Computed properties of La3Cu2GaSi (Cm)

La3Cu2GaSi was built from La3Cu2Si2 (C2/m) by replacing 50% of the Si by Ga in an ordered pattern.

Method
r2SCAN: meta-GGA DFT (our DFT code), gave the structure
HSE06: hybrid DFT (our DFT code), relaxed for itself
PBEsol: plane-wave DFT (our DFT code), relaxed for itself

Computing times, on virtual CPUs of a shared AMD EPYC server
Method | k-points | One run
r2SCAN (our DFT code) | 9×9×6 | 3.1 min on 1 CPU
PBEsol (our DFT code) | 9×9×6 | 2 min on 1 CPU
r2SCAN+SOC (our DFT code) | 9×9×6 | 2.5 min on 4 CPUs
HSE06 (our DFT code) | 7×7×5 | 1.9 min on 6 CPUs
One run is the wall time to compute the 7-atom cell from scratch, at fixed geometry with those k-points, plus any analysis of its bands, orbitals and charges, which differs between methods.

HSE06 tends to make a metal's bands too wide and its moments too large, so a GGA is often nearer to measurement. The density of states is a broadened average over interpolated bands, and can be 20% or more from the value at the Fermi level itself. A review of the runs doubts the density of states from r2SCAN (our DFT code), r2SCAN+SOC (our DFT code) and HSE06 (our DFT code), as the average over energy may be far from the value at the Fermi level itself, and can even change the other way.

Structure
The crystal is monoclinic (Cm). Its primitive cell in POSCAR format:
La3Cu2GaSi
1.0
5.661 -2.235 -0.1084
5.661 2.235 -0.1084
-2.5494 0 6.7899
Ga Si Cu La
1 1 2 3
Direct
0.4757 0.4757 0.6591
0.5209 0.5209 0.3381
0.3101 0.3101 0.0761
0.6992 0.6992 0.9279
0.0033 0.0033 0.0056
0.1785 0.1785 0.6397
0.8122 0.8122 0.3534

Stability
At 0 K, PBEsol finds no imaginary vibration at the zone centre. Its r2SCAN energy of mixing from La3Cu2Si2 and La3Cu2Ga2 in the C2/m structure is −6 meV/atom.

Properties
Formation energy (eV/atom): r2SCAN gives −0.498, HSE06 gives −0.509, PBEsol gives −0.441
Volume per atom (Å³): r2SCAN gives 24.37, HSE06 gives 24.60, PBEsol gives 23.08
Bulk modulus (GPa): r2SCAN gives 58, HSE06 gives 54, PBEsol gives 58
Density of states within 0.4 eV of E_F (states/eV per atom): r2SCAN gives 0.74, HSE06 gives 0.58, PBEsol gives 0.80
Shear modulus (GPa): r2SCAN gives 28, HSE06 gives 28, PBEsol gives 27

It has no band gap in r2SCAN. It has none in HSE06 either. PBEsol in the program GPAW has no result, as it didn't converge within the allowed steps. PBEsol+D3(BJ) in the program GPAW has no result, as it didn't converge within the allowed steps.